Crystal record: BaSrNi2Zn2Si2Ge2 (C222)

This crystal was derived from SrNiZnGe2 (I-4m2) by replacing 50% of the Sr by Ba in an ordered pattern, then making a 1 + 1 superlattice of Ge and Si (001) planes ({110} on the underlying tetragonal axes).

The geometry is from r2SCAN (our DFT code, 500 eV cutoff) under symmetry constraints. Values from the hybrid HSE06 (our DFT code), PBEsol (our DFT code) and the machine-learned potential PET-OMat-S follow a separate relaxation.

Computing times, on virtual CPUs of a shared AMD EPYC server
Method | k-points | One run
r2SCAN (our DFT code) | 6×5×6 | 1.7 min on 1 CPU
r2SCAN (VASP) | 6×5×6 | not given
PBEsol (our DFT code) | 6×5×6 | 72 s on 1 CPU
r2SCAN+rVV10 (our DFT code) | 6×5×6 | 80 s on 1 CPU
HLE17 (VASP) | 6×5×6 | not given
HSE06 (our DFT code) | 6×5×6 | 97 s on 6 CPUs
PET-OMat-S | n/a | 1.1 s on 1 CPU
One run is the wall time to compute the 10-atom cell from scratch, at fixed geometry with those k-points, plus any analysis of its bands, orbitals and charges, which differs between methods.

The properties listed below are for a state with no moment on Ni. HSE06 tends to make a metal's bands too wide and its moments too large, so a GGA is often nearer to measurement. The density of states is a broadened average over interpolated bands, and can be 20% or more from the value at the Fermi level itself.

The crystal is orthorhombic (C222). Its primitive cell in extended XYZ format, in Å:
10
Lattice="-2.8618 5.0229 0 0 0 6.2059 3.2016 5.1508 0" pbc="T T T"
Ni 0.17 5.087 1.773
Ni 1.601 2.575 4.433
Zn 1.601 2.575 1.825
Zn 0.17 5.087 4.381
Si -1.781 5.639 3.103
Si 2.121 4.535 3.103
Ge 0.067 3.365 0
Ge 0.273 6.809 0
Ba 0 0 0
Sr -1.431 2.511 3.103

Property | r2SCAN | HSE06 | PBEsol | PET-OMat-S
Formation energy (eV/atom) | −0.407 | −0.379 | −0.432 | −0.378
Volume per atom (Å³) | 19.13 | 19.25 | 18.31 | 19.17
Bulk modulus (GPa) | n/a | n/a | n/a | 68
Density of states within 0.4 eV of E_F (states/eV per atom) | 0.34 | 0.24 | 0.45 | n/a

It has no band gap in r2SCAN. It has none in HSE06 either.

At 0 K, PET-OMat-S finds no imaginary vibration in a supercell of 80 atoms.